Computed properties of VFe2B4 (Immm)

This crystal was built from TaMn2B4 (Immm) by replacing Mn by Fe, then replacing Ta by V.

How was it computed?
PBEsol: plane-wave DFT (VASP), gave the structure
SevenNet-0: machine-learned potential, relaxed for itself
r2SCAN: meta-GGA DFT (VASP), at the PBEsol geometry

Computing times, on virtual CPUs of a shared AMD EPYC server
Method | k-points | One run
PBEsol (VASP) | 13×13×13 | not given
r2SCAN (VASP) | 13×13×13 | not given
SevenNet-0 | n/a | under 1 s on 1 CPU
PBEsol+DMFT (w2dynamics) | 12×12×12 | 28 min on 8 CPUs
One run is the wall time to compute the 7-atom cell from scratch, at fixed geometry with those k-points, plus any analysis of its bands, orbitals and charges, which differs between methods. DMFT's k-points and times are for primitive cells, which can have fewer atoms, and one run covers its bands and all the iterations of its loop.

The density of states is a broadened average over interpolated bands, and can be 20% or more from the value at the Fermi level itself. Bulk VFe2B4 was computed with parallel spins. At its relaxed geometry under PBEsol, the lower of two antiparallel starts ends within 15 meV per magnetic atom, so the true order is left open.

Where are the atoms?
data_VFe2B4
_symmetry_space_group_name_H-M 'Immm'
_symmetry_Int_Tables_number 71
_cell_length_a 2.935
_cell_length_b 2.943
_cell_length_c 12.502
_cell_angle_alpha 90
_cell_angle_beta 90
_cell_angle_gamma 90
loop_
_atom_site_label
_atom_site_fract_x
_atom_site_fract_y
_atom_site_fract_z
B1 0 0 0.4308
B2 0 0.5 0.147
Fe1 0.5 0 0.1849
V1 0 0 0

What does the calculation predict?
Formation energy (eV/atom): PBEsol gives −0.617, SevenNet-0 gives −0.580
Spin moment per atom (μB): PBEsol gives 0.32, r2SCAN gives 0.41
Volume per atom (Å³): PBEsol gives 7.72, SevenNet-0 gives 7.93
Bulk modulus (GPa): SevenNet-0 gives 259
Density of states at E_F (states/eV per atom): PBEsol gives 0.58, r2SCAN gives 0.48

It has no band gap in PBEsol, and the states at the Fermi level are mainly Fe d. Dynamical mean-field theory (PBEsol+DMFT in w2dynamics; U = 6.6 eV and J = 0.82 eV on Fe d; U = 4.9 eV and J = 0.64 eV on V d) describes the paramagnet at 600 K. Such results depend on U and J. The paramagnet is a metal whose quasiparticles are damped, so its mass enhancement is rough. It has a mass enhancement of 2.3 and unscreened d moments of up to 0.8 μB.

What is known of its stability?
At 0 K, SevenNet-0 finds no imaginary vibration in a supercell of 28 atoms.